Crystal record: Ba3Hf3AsP5 (Cm)

Ba3Hf3AsP5 was modelled from BaHfAs2 (R-3m) by replacing 83.3% of the As by P in an ordered pattern.

Method
Structure relaxed by r2SCAN in our DFT code. Relaxed separately: the hybrid HSE06 (our DFT code) and PBEsol (our DFT code).

Computing times, on virtual CPUs of a shared AMD EPYC server
Method | k-points | One run
r2SCAN (our DFT code) | 5×5×4 | 3.4 min on 1 CPU
PBEsol (our DFT code) | 5×5×4 | 2.2 min on 1 CPU
MS0 (VASP) | 5×5×4 | not given
r2SCAN+rVV10 (our DFT code) | 5×5×4 | 2.5 min on 1 CPU
HISS (our DFT code) | 5×5×4 | 2.7 min on 8 CPUs
HSE06 (our DFT code) | 5×5×4 | 2.3 min on 8 CPUs
One run is the wall time to compute the 12-atom cell from scratch, at fixed geometry with those k-points, plus any analysis of its bands, orbitals and charges, which differs between methods.

The formation energy's elemental references include orthorhombic P. HSE06 tends to make a metal's bands too wide and its moments too large, so a GGA is often nearer to measurement. The density of states is a broadened average over interpolated bands, and can be 20% or more from the value at the Fermi level itself. The k-mesh alone can make changes of about 3% in the density of states, so its trend here is hardly resolved.

Properties
Property | Method and value
Formation energy (eV/atom) | r2SCAN gives −1.315, HSE06 gives −1.267, PBEsol gives −1.150
Volume per atom (Å³) | r2SCAN gives 24.90, HSE06 gives 24.82, PBEsol gives 23.86
Bulk modulus (GPa) | r2SCAN gives 75, PBEsol gives 76
Density of states within 0.4 eV of E_F (states/eV per atom) | r2SCAN gives 0.15, HSE06 gives 0.10, PBEsol gives 0.22
Shear modulus (GPa) | r2SCAN gives 48, PBEsol gives 45

It has no band gap in r2SCAN, and the states at the Fermi level are mainly P p and Hf d. It has none in HISS or HSE06 either.

Stability
At 0 K, PBEsol finds no imaginary vibration at the zone centre.

Structure
The crystal is monoclinic, Cm (No. 8), with a = 6.900 Å, b = 11.953 Å, c = 7.604 Å, β = 107.6°. Its sites are As 2a (0.233, 0, 0.700); P 4b (0.231, 0.3332, 0.693), 4b (0.268, 0.1655, 0.305), 2a (0.769, 0, 0.306); Ba 2a (0.996, 0, 0.002), 4b (0.003, 0.3314, 0.002); Hf 4b (0.496, 0.3301, 0.498), 2a (0.506, 0, 0.498).